Relaxed structures: Ti2CoCu

Biaxial strain was applied to Ti2CoCu in the (100) plane. Positive strain is tensile. The atoms and the rest of the lattice relaxed, so that the only stress is the imposed one.

Ti2CoCu (P4/mmm), spin-polarized, unstable to distortion according to a learned potential, relaxed in PBEsol (VASP):
{"group": "P4/mmm", "cell": {"a": 2.922, "c": 6.226}, "sites": [["Co", "1c", 0.5, 0.5, 0], ["Cu", "1d", 0.5, 0.5, 0.5], ["Ti", "2g", 0, 0, 0.2377]]}

Ti2CoCu (P4/mmm), -0.5% biaxial strain in the (100) plane, spin-polarized, relaxed in PBEsol (VASP):
{"group": "Pmmm", "cell": {"a": 2.908, "b": 2.947, "c": 6.193}, "sites": [["Co", "1f", 0.5, 0.5, 0], ["Cu", "1h", 0.5, 0.5, 0.5], ["Ti", "2q", 0, 0, 0.238]]}

Ti2CoCu (P4/mmm), +0.5% biaxial strain in the (100) plane, spin-polarized, relaxed in PBEsol (VASP):
{"group": "Pmmm", "cell": {"a": 2.899, "b": 2.937, "c": 6.255}, "sites": [["Co", "1f", 0.5, 0.5, 0], ["Cu", "1h", 0.5, 0.5, 0.5], ["Ti", "2q", 0, 0, 0.2374]]}

Ti2CoCu (P4/mmm), +1% biaxial strain in the (100) plane, spin-polarized, relaxed in PBEsol (VASP):
{"group": "Pmmm", "cell": {"a": 2.876, "b": 2.952, "c": 6.286}, "sites": [["Co", "1f", 0.5, 0.5, 0], ["Cu", "1h", 0.5, 0.5, 0.5], ["Ti", "2q", 0, 0, 0.237]]}

Ti2CoCu (P4/mmm), +1% biaxial strain in the (100) plane, other dimensions held, spin-polarized, relaxed in PBEsol (VASP):
{"group": "Pmmm", "cell": {"a": 2.923, "b": 2.952, "c": 6.286}, "sites": [["Co", "1f", 0.5, 0.5, 0], ["Cu", "1h", 0.5, 0.5, 0.5], ["Ti", "2q", 0, 0, 0.2372]]}
